Relaxed structures: BaCa2Mg

In BaCa2Mg, one Ba atom in 8 was replaced by Y, Cs or La. All runs used one cell of 32 atoms, in which the atoms and the lattice relaxed.

BaCa2Mg (C2/m), relaxed in r2SCAN:
{"group": "C2/m", "cell": {"a": 8.229, "b": 8.233, "c": 10.853, "beta": 112.23}, "sites": [["Ba", "4i", 0.1447, 0, 0.2889], ["Ca", "4e", 0.25, 0.25, 0], ["Ca", "4i", 0.1482, 0.5, 0.2961], ["Mg", "4h", 0, 0.2496, 0.5]]}

BaCa2Mg (C2/m), relaxed in PBEsol:
{"group": "C2/m", "cell": {"a": 8.051, "b": 8.053, "c": 10.607, "beta": 112.29}, "sites": [["Ba", "4i", 0.1432, 0, 0.2862], ["Ca", "4e", 0.25, 0.25, 0], ["Ca", "4i", 0.147, 0.5, 0.2938], ["Mg", "4h", 0, 0.25, 0.5]]}

Y substituting for Ba in BaCa2Mg (C2/m), 1 in 8, relaxed in r2SCAN:
32
Lattice="2.8872 2.8872 -9.9279 0.0028 -11.5527 -0.0003 -11.5527 0.0028 -0.0003" pbc="T T T"
Ca -0.016 -8.664 -9.924
Ca -8.664 -0.016 -9.924
Ca -2.874 -5.662 -9.801
Ca -5.662 -2.874 -9.801
Ca -0.112 -2.885 -9.797
Ca -2.885 -0.112 -9.797
Ba -8.668 -8.668 -7.131
Ba -2.88 -8.668 -7.031
Ca -5.721 -5.721 -7.027
Ca -0.052 -5.719 -7.016
Ba -8.668 -2.88 -7.031
Y -2.881 -2.881 -6.958
Ca -5.719 -0.052 -7.016
Ca -0.057 -0.057 -6.995
Mg -2.878 -5.599 -5.088
Mg -5.599 -2.878 -5.088
Mg -5.831 -8.68 -5.006
Mg 0.067 -8.651 -4.966
Mg -8.68 -5.831 -5.006
Mg -0.175 -2.904 -5.05
Mg -2.904 -0.175 -5.05
Mg -8.651 0.067 -4.966
Ca -2.9 -8.652 -3.004
Ca -8.652 -2.9 -3.004
Ca -8.647 -8.647 -2.871
Ba -5.764 -5.764 -2.901
Ca -2.901 -2.901 -2.914
Ba -0.012 -0.012 -2.884
Ba -0.011 -5.767 -2.831
Ba -5.767 -0.011 -2.831
Ca -0.017 -8.647 -0.002
Ca -8.647 -0.017 -0.002

Y substituting for Ba in BaCa2Mg (C2/m), 1 in 8, relaxed in PBEsol:
32
Lattice="2.8289 2.8289 -9.6981 0.0002 -11.3151 0.0002 -11.3151 0.0002 0.0002" pbc="T T T"
Ca -0.015 -8.483 -9.69
Ca 2.814 -5.642 -9.694
Ca -8.483 -0.015 -9.69
Ca -5.642 2.814 -9.694
Ca -2.818 -5.552 -9.587
Ca -5.552 -2.818 -9.587
Ca -0.104 -2.827 -9.582
Ca -2.827 -0.104 -9.582
Ba -8.49 -8.49 -6.981
Ba -2.824 -8.488 -6.899
Ca -5.606 -5.606 -6.881
Ca -0.05 -5.604 -6.875
Ba -8.488 -2.824 -6.899
Ca -5.604 -0.05 -6.875
Ca -0.053 -0.053 -6.857
Y -2.825 -2.825 -6.823
Mg -2.818 -5.51 -4.955
Mg -5.51 -2.818 -4.955
Mg -5.701 -8.501 -4.888
Mg 0.047 -8.472 -4.857
Mg -8.501 -5.701 -4.888
Mg -0.149 -2.842 -4.926
Mg -2.842 -0.149 -4.926
Mg -8.472 0.047 -4.857
Ca -2.841 -8.474 -2.905
Ca -8.474 -2.841 -2.905
Ca -8.473 -8.473 -2.795
Ba -5.647 -5.647 -2.804
Ca -2.841 -2.841 -2.825
Ba -0.011 -0.011 -2.788
Ba -0.011 -5.647 -2.741
Ba -5.647 -0.011 -2.741

Y substituting for Ba in BaCa2Mg (C2/m), 1 in 8, relaxed in HSE06:
32
Lattice="2.9074 2.9074 -9.9429 0.0086 -11.6325 0.0017 -11.6325 0.0086 0.0017" pbc="T T T"
Ca 2.906 -0.013 -9.938
Ca -0.013 2.906 -9.938
Ca -2.89 -5.694 -9.815
Ca -5.694 -2.89 -9.815
Ca -0.114 -2.901 -9.811
Ca -2.901 -0.114 -9.811
Ba -8.723 -8.723 -7.105
Ba -2.894 -8.726 -7.031
Ca -5.753 -5.753 -7.043
Ca -0.052 -5.753 -7.03
Ba -8.726 -2.894 -7.031
Ca -5.753 -0.052 -7.03
Ca -0.061 -0.061 -7.007
Y -2.897 -2.897 -6.945
Mg -2.896 -5.643 -5.103
Mg -5.643 -2.896 -5.103
Mg -0.165 -2.923 -5.059
Mg -2.923 -0.165 -5.059
Mg -5.851 -8.737 -5.008
Mg 0.06 -8.712 -4.962
Mg -8.737 -5.851 -5.008
Mg -8.712 0.06 -4.962
Ca -2.913 -8.712 -2.989
Ca -8.712 -2.913 -2.989
Ca -8.703 -8.703 -2.868
Ba -5.799 -5.799 -2.923
Ca -2.917 -2.917 -2.931
Ba -0.012 -0.012 -2.906
Ba -0.009 -5.805 -2.848
Ba -5.805 -0.009 -2.848
Ca -0.013 -8.713 -0.001
Ca -8.713 -0.013 -0.001

Y substituting for Ba in BaCa2Mg (C2/m), 1 in 8, relaxed in HSEsol:
32
Lattice="2.8703 2.8703 -9.8351 0.0075 -11.4892 -0.0001 -11.4892 0.0075 -0.0001" pbc="T T T"
Ca 2.87 -0.014 -9.833
Ca -0.014 2.87 -9.833
Ca -2.857 -5.63 -9.713
Ca -5.63 -2.857 -9.713
Ca -0.11 -2.867 -9.709
Ca -2.867 -0.11 -9.709
Ba -8.617 -8.617 -7.04
Ba -2.86 -8.619 -6.967
Ca -5.686 -5.686 -6.967
Ca -0.051 -5.687 -6.954
Ba -8.619 -2.86 -6.967
Ca -5.687 -0.051 -6.954
Y -2.865 -2.865 -6.872
Ca -0.058 -0.058 -6.933
Mg -5.778 -8.629 -4.958
Mg -8.629 -5.778 -4.958
Mg -2.863 -5.587 -5.041
Mg -5.587 -2.863 -5.041
Mg -0.152 -2.888 -5.001
Mg -2.888 -0.152 -5.001
Mg 0.056 -8.607 -4.914
Mg -8.607 0.056 -4.914
Ca -2.879 -8.604 -2.96
Ca -8.604 -2.879 -2.96
Ba -5.729 -5.729 -2.882
Ca -2.883 -2.883 -2.898
Ba -0.012 -0.012 -2.869
Ca -8.597 -8.597 -2.844
Ba -0.01 -5.734 -2.814
Ba -5.734 -0.01 -2.814
Ca -0.012 -8.605 -0.002
Ca -8.605 -0.012 -0.002

Cs substituting for Ba in BaCa2Mg (C2/m), 1 in 8, relaxed in r2SCAN:
32
Lattice="2.92 2.92 -10.0701 0.0018 -11.6938 -0.0035 -11.6938 0.0018 -0.0035" pbc="T T T"
Ca -5.852 -8.769 -10.06
Ca 0.001 -8.769 -10.063
Ca -8.769 -5.852 -10.06
Ca -8.769 0.001 -10.063
Cs -2.921 -2.921 -7.339
Ba -2.922 -8.77 -7.154
Ba -8.77 -2.922 -7.154
Ba -8.77 -8.77 -7.141
Ca -5.873 -5.873 -7.073
Ca 0.026 -5.875 -7.074
Ca -5.875 0.026 -7.074
Ca 0.024 0.024 -7.082
Mg -5.842 -8.771 -5.027
Mg 0.001 -8.785 -5.033
Mg -2.931 -5.866 -4.997
Mg -8.771 -5.842 -5.027
Mg -5.866 -2.931 -4.997
Mg 0.026 -2.918 -5.001
Mg -8.785 0.001 -5.033
Mg -2.918 0.026 -5.001
Ca -8.773 -8.773 -2.988
Ca -2.921 -8.773 -2.965
Ca -8.773 -2.921 -2.965
Ca -2.921 -2.921 -2.957
Ba -5.859 -5.859 -2.917
Ba 0.009 -5.86 -2.926
Ba -5.86 0.009 -2.926
Ba 0.008 0.008 -2.893
Ca -5.85 -8.844 -0.06
Ca -2.847 -5.851 -0.065
Ca -8.844 -5.85 -0.06
Ca -5.851 -2.847 -0.065

Cs substituting for Ba in BaCa2Mg (C2/m), 1 in 8, relaxed in PBEsol:
32
Lattice="2.8582 2.8582 -9.8374 0.0008 -11.4354 -0.0006 -11.4354 0.0008 -0.0006" pbc="T T T"
Ca -5.719 -8.575 -9.83
Ca 0.001 -8.572 -9.832
Ca -8.575 -5.719 -9.83
Ca -8.572 0.001 -9.832
Cs -2.857 -2.857 -7.16
Ba -8.576 -8.576 -7.005
Ba -2.858 -8.576 -7.012
Ba -8.576 -2.858 -7.012
Ca -5.74 -5.74 -6.932
Ca 0.023 -5.74 -6.934
Ca -5.74 0.023 -6.934
Ca 0.022 0.022 -6.944
Mg -5.72 -8.574 -4.907
Mg 0.005 -8.586 -4.913
Mg -8.574 -5.72 -4.907
Mg -2.864 -5.729 -4.885
Mg -5.729 -2.864 -4.885
Mg 0.014 -2.852 -4.892
Mg -8.586 0.005 -4.913
Mg -2.852 0.014 -4.892
Ca -8.579 -8.579 -2.887
Ca -2.856 -8.58 -2.879
Ca -8.58 -2.856 -2.879
Ca -2.856 -2.856 -2.857
Ba -5.727 -5.727 -2.816
Ba 0.008 -5.727 -2.829
Ba -5.727 0.008 -2.829
Ba 0.008 0.008 -2.805
Ca -5.719 -8.639 -0.044
Ca -8.639 -5.719 -0.044
Ca -2.795 -5.723 -0.049
Ca -5.723 -2.795 -0.049

Cs substituting for Ba in BaCa2Mg (C2/m), 1 in 8, relaxed in HSE06:
32
Lattice="2.9406 2.9406 -10.0833 0.0056 -11.7849 -0.0049 -11.7849 0.0056 -0.0049" pbc="T T T"
Ca -5.898 -8.834 -10.075
Ca 0.004 -8.839 -10.084
Ca -8.834 -5.898 -10.075
Ca -8.839 0.004 -10.084
Cs -2.942 -2.942 -7.308
Ba -2.943 -8.838 -7.151
Ba -8.838 -2.943 -7.151
Ba -8.837 -8.837 -7.142
Ca -5.921 -5.921 -7.093
Ca 0.031 -5.925 -7.096
Ca -5.925 0.031 -7.096
Ca 0.028 0.028 -7.107
Mg 0.002 -8.857 -5.047
Mg -5.882 -8.836 -5.04
Mg -8.836 -5.882 -5.04
Mg -2.959 -5.92 -4.994
Mg -5.92 -2.959 -4.994
Mg 0.039 -2.942 -4.997
Mg -8.857 0.002 -5.047
Mg -2.942 0.039 -4.997
Ca -8.839 -8.839 -2.994
Ca -2.943 -8.84 -2.958
Ca -8.84 -2.943 -2.958
Ca -2.945 -2.945 -2.955
Ba -5.907 -5.907 -2.931
Ba 0.013 -5.911 -2.95
Ba -5.911 0.013 -2.95
Ba 0.011 0.011 -2.912
Ca -5.895 -8.92 -0.063
Ca -8.92 -5.895 -0.063
Ca -2.858 -5.896 -0.073
Ca -5.896 -2.858 -0.073

Cs substituting for Ba in BaCa2Mg (C2/m), 1 in 8, relaxed in HSEsol:
32
Lattice="2.9031 2.9031 -9.9641 0.0039 -11.6338 -0.0051 -11.6338 0.0039 -0.0051" pbc="T T T"
Ca -5.824 -8.723 -9.958
Ca 0.003 -8.725 -9.964
Ca -8.723 -5.824 -9.958
Ca -8.725 0.003 -9.964
Cs -2.905 -2.905 -7.228
Ba -8.725 -8.725 -7.064
Ba -2.906 -8.725 -7.074
Ba -8.725 -2.906 -7.074
Ca -5.843 -5.843 -7.01
Ca 0.026 -5.846 -7.012
Ca -5.846 0.026 -7.012
Ca 0.023 0.023 -7.021
Mg -5.808 -8.726 -4.98
Mg 0.002 -8.742 -4.986
Mg -8.726 -5.808 -4.98
Mg -8.742 0.002 -4.986
Mg -2.919 -5.837 -4.943
Mg -5.837 -2.919 -4.943
Mg 0.031 -2.907 -4.945
Mg -2.907 0.031 -4.945
Ca -8.726 -8.726 -2.957
Ca -2.906 -8.727 -2.929
Ba -5.831 -5.831 -2.893
Ba 0.011 -5.834 -2.904
Ca -8.727 -2.906 -2.929
Ca -2.907 -2.907 -2.921
Ba -5.834 0.011 -2.904
Ba 0.01 0.01 -2.873
Ca -5.819 -8.801 -0.058
Ca -8.801 -5.819 -0.058
Ca -2.828 -5.821 -0.064
Ca -5.821 -2.828 -0.064

La substituting for Ba in BaCa2Mg (C2/m), 1 in 8, relaxed in r2SCAN:
32
Lattice="2.8944 2.8944 -9.9509 -0.0005 -11.5868 -0.0028 -11.5868 -0.0005 -0.0028" pbc="T T T"
Ca -2.888 -5.714 -9.866
Ca -5.714 -2.888 -9.866
Ca -0.084 -2.895 -9.861
Ca -2.895 -0.084 -9.861
Ba -8.693 -8.693 -7.135
Ba -2.896 -8.693 -7.058
Ba -8.693 -2.896 -7.058
Ca -5.757 -5.757 -7.038
Ca -0.039 -5.756 -7.025
La -2.894 -2.894 -6.97
Ca -5.756 -0.039 -7.025
Ca -0.041 -0.041 -7.011
Mg -2.894 -5.679 -5.061
Mg -5.679 -2.894 -5.061
Mg -5.844 -8.7 -5.008
Mg 0.053 -8.684 -4.982
Mg -8.7 -5.844 -5.008
Mg -0.115 -2.909 -5.035
Mg -2.909 -0.115 -5.035
Mg -8.684 0.053 -4.982
Ca -2.908 -8.683 -2.991
Ca -8.683 -2.908 -2.991
Ca -8.681 -8.681 -2.905
Ba -5.782 -5.782 -2.896
Ba -0.015 -5.783 -2.861
Ca -2.907 -2.907 -2.948
Ba -5.783 -0.015 -2.861
Ba -0.015 -0.015 -2.887
Ca -0.014 -8.677 -0.007
Ca -0.001 -2.91 -0.001
Ca -8.677 -0.014 -0.007
Ca -2.91 -0.001 -0.001

La substituting for Ba in BaCa2Mg (C2/m), 1 in 8, relaxed in PBEsol:
32
Lattice="2.8365 2.8365 -9.7174 -0.0011 -11.3459 -0.0003 -11.3459 -0.0011 -0.0003" pbc="T T T"
Ca 2.836 -0.012 -9.714
Ca -0.012 2.836 -9.714
Ca -2.828 -5.596 -9.64
Ca -5.596 -2.828 -9.64
Ca -0.077 -2.835 -9.637
Ca -2.835 -0.077 -9.637
Ba -8.512 -8.512 -6.979
Ba -2.836 -8.511 -6.919
Ca -5.637 -5.637 -6.89
Ca -0.036 -5.636 -6.881
Ba -8.511 -2.836 -6.919
Ca -5.636 -0.036 -6.881
Ca -0.037 -0.037 -6.869
La -2.835 -2.835 -6.842
Mg -5.712 -8.516 -4.885
Mg 0.038 -8.5 -4.867
Mg -8.516 -5.712 -4.885
Mg -2.831 -5.577 -4.929
Mg -5.577 -2.831 -4.929
Mg -0.099 -2.845 -4.91
Mg -2.845 -0.099 -4.91
Mg -8.5 0.038 -4.867
Ca -2.847 -8.501 -2.891
Ca -8.501 -2.847 -2.891
Ca -2.846 -2.846 -2.858
Ca -8.501 -8.501 -2.82
Ba -5.663 -5.663 -2.798
Ba -0.012 -5.663 -2.765
Ba -5.663 -0.012 -2.765
Ba -0.011 -0.011 -2.789
Ca -0.012 -8.498 0
Ca -8.498 -0.012 0

La substituting for Ba in BaCa2Mg (C2/m), 1 in 8, relaxed in HSE06:
32
Lattice="2.9126 2.9126 -9.9609 0.0038 -11.665 -0.0031 -11.665 0.0038 -0.0031" pbc="T T T"
Ca 2.911 -0.014 -9.96
Ca -0.014 2.911 -9.96
Ca -2.906 -5.746 -9.874
Ca -5.746 -2.906 -9.874
Ca -0.089 -2.914 -9.867
Ca -2.914 -0.089 -9.867
Ba -2.913 -8.75 -7.051
Ba -8.748 -8.748 -7.12
Ca -5.79 -5.79 -7.052
Ba -8.75 -2.913 -7.051
Ca -0.041 -5.791 -7.038
La -2.912 -2.912 -6.959
Ca -5.791 -0.041 -7.038
Ca -0.045 -0.045 -7.02
Mg -2.912 -5.709 -5.075
Mg -5.709 -2.912 -5.075
Mg -5.878 -8.76 -5.013
Mg 0.059 -8.743 -4.985
Mg -8.76 -5.878 -5.013
Mg -0.12 -2.93 -5.045
Mg -2.93 -0.12 -5.045
Mg -8.743 0.059 -4.985
Ca -2.923 -8.742 -2.985
Ca -8.742 -2.923 -2.985
Ca -2.924 -2.924 -2.951
Ca -8.738 -8.738 -2.902
Ba -5.817 -5.817 -2.919
Ba -0.017 -5.82 -2.88
Ba -5.82 -0.017 -2.88
Ba -0.017 -0.017 -2.908
Ca -0.011 -8.739 -0.007
Ca -8.739 -0.011 -0.007

La substituting for Ba in BaCa2Mg (C2/m), 1 in 8, relaxed in HSEsol:
32
Lattice="2.8758 2.8758 -9.8532 0.0019 -11.5207 -0.0045 -11.5207 0.0019 -0.0045" pbc="T T T"
Ca 2.875 -0.015 -9.853
Ca -0.015 2.875 -9.853
Ca -2.873 -5.679 -9.771
Ca -5.679 -2.873 -9.771
Ca -0.087 -2.88 -9.766
Ca -2.88 -0.087 -9.766
Ba -8.642 -8.642 -7.053
Ba -2.879 -8.643 -6.986
Ca -5.722 -5.722 -6.976
Ca -0.041 -5.722 -6.963
Ba -8.643 -2.879 -6.986
Ca -5.722 -0.041 -6.963
La -2.878 -2.878 -6.89
Ca -0.043 -0.043 -6.945
Mg -5.806 -8.653 -4.963
Mg -8.653 -5.806 -4.963
Mg -2.878 -5.647 -5.015
Mg -5.647 -2.878 -5.015
Mg -0.113 -2.894 -4.987
Mg -2.894 -0.113 -4.987
Mg 0.055 -8.636 -4.935
Mg -8.636 0.055 -4.935
Ca -2.89 -8.634 -2.954
Ca -8.634 -2.89 -2.954
Ca -8.631 -8.631 -2.876
Ba -5.747 -5.747 -2.88
Ca -2.89 -2.89 -2.919
Ba -0.017 -0.017 -2.869
Ba -0.017 -5.749 -2.843
Ba -5.749 -0.017 -2.843
Ca -0.012 -8.63 -0.007
Ca -8.63 -0.012 -0.007
